Relaxed structures: Hf3S4Se2

Biaxial strain was applied to Hf3S4Se2 in the (010) plane. Positive strain is tensile. Indices refer to the conventional cell of the ordered crystal (Cm). On the hexagonal axes of the simpler crystal in which S and Se aren't told apart, (010) is of the type {11-20}. The atoms and the rest of the lattice relaxed, so that the only stress is the imposed one.

Hf3S4Se2 (Cm), -1% biaxial strain in the (010) plane, relaxed in PBE+D3(BJ) (VASP):
{"group": "Cm", "cell": {"a": 13.217, "b": 3.649, "c": 8.528, "beta": 104.94}, "sites": [["Hf", "2a", 0.0025, 0, 0.0004], ["Hf", "2a", 0.1686, 0.5, 0.3281], ["Hf", "2a", 0.3374, 0, 0.6626], ["S", "2a", 0.0289, 0.5, 0.8065], ["S", "2a", 0.1964, 0, 0.1384], ["S", "2a", 0.3622, 0.5, 0.4708], ["S", "2a", 0.4743, 0, 0.1917], ["Se", "2a", 0.1311, 0, 0.5332], ["Se", "2a", 0.2985, 0.5, 0.8684]]}

Hf3S4Se2 (Cm), -0.5% biaxial strain in the (010) plane, relaxed in PBE+D3(BJ) (VASP):
{"group": "Cm", "cell": {"a": 13.283, "b": 3.644, "c": 8.571, "beta": 104.94}, "sites": [["Hf", "2a", 0.0026, 0, 0.0004], ["Hf", "2a", 0.1686, 0.5, 0.3282], ["Hf", "2a", 0.3374, 0, 0.6628], ["S", "2a", 0.0282, 0.5, 0.8066], ["S", "2a", 0.1958, 0, 0.1385], ["S", "2a", 0.3614, 0.5, 0.471], ["S", "2a", 0.4751, 0, 0.1913], ["Se", "2a", 0.1317, 0, 0.5329], ["Se", "2a", 0.2992, 0.5, 0.8683]]}

Hf3S4Se2 (Cm), +0.5% biaxial strain in the (010) plane, relaxed in PBE+D3(BJ) (VASP):
{"group": "Cm", "cell": {"a": 13.417, "b": 3.635, "c": 8.658, "beta": 104.94}, "sites": [["Hf", "2a", 0.0028, 0, 0.0003], ["Hf", "2a", 0.1685, 0.5, 0.3282], ["Hf", "2a", 0.3373, 0, 0.663], ["S", "2a", 0.0269, 0.5, 0.8067], ["S", "2a", 0.1945, 0, 0.1389], ["S", "2a", 0.3599, 0.5, 0.4716], ["S", "2a", 0.4765, 0, 0.1907], ["Se", "2a", 0.133, 0, 0.5324], ["Se", "2a", 0.3006, 0.5, 0.868]]}

Hf3S4Se2 (Cm), +1% biaxial strain in the (010) plane, relaxed in PBE+D3(BJ) (VASP):
{"group": "Cm", "cell": {"a": 13.484, "b": 3.631, "c": 8.701, "beta": 104.94}, "sites": [["Hf", "2a", 0.0029, 0, 0.0003], ["Hf", "2a", 0.1685, 0.5, 0.3282], ["Hf", "2a", 0.3373, 0, 0.6631], ["S", "2a", 0.0262, 0.5, 0.8069], ["S", "2a", 0.1938, 0, 0.1392], ["S", "2a", 0.3592, 0.5, 0.472], ["S", "2a", 0.4772, 0, 0.1903], ["Se", "2a", 0.1336, 0, 0.5322], ["Se", "2a", 0.3013, 0.5, 0.8678]]}

Hf3S4Se2 (Cm), +1% biaxial strain in the (010) plane, other dimensions held, relaxed in PBE+D3(BJ) (VASP):
{"group": "Cm", "cell": {"a": 13.484, "b": 3.639, "c": 8.701, "beta": 104.94}, "sites": [["Hf", "2a", 0.0029, 0, 0.0002], ["Hf", "2a", 0.1685, 0.5, 0.3282], ["Hf", "2a", 0.3373, 0, 0.6631], ["S", "2a", 0.0261, 0.5, 0.8071], ["S", "2a", 0.1938, 0, 0.1394], ["S", "2a", 0.3592, 0.5, 0.4722], ["S", "2a", 0.4772, 0, 0.1901], ["Se", "2a", 0.1337, 0, 0.532], ["Se", "2a", 0.3013, 0.5, 0.8677]]}
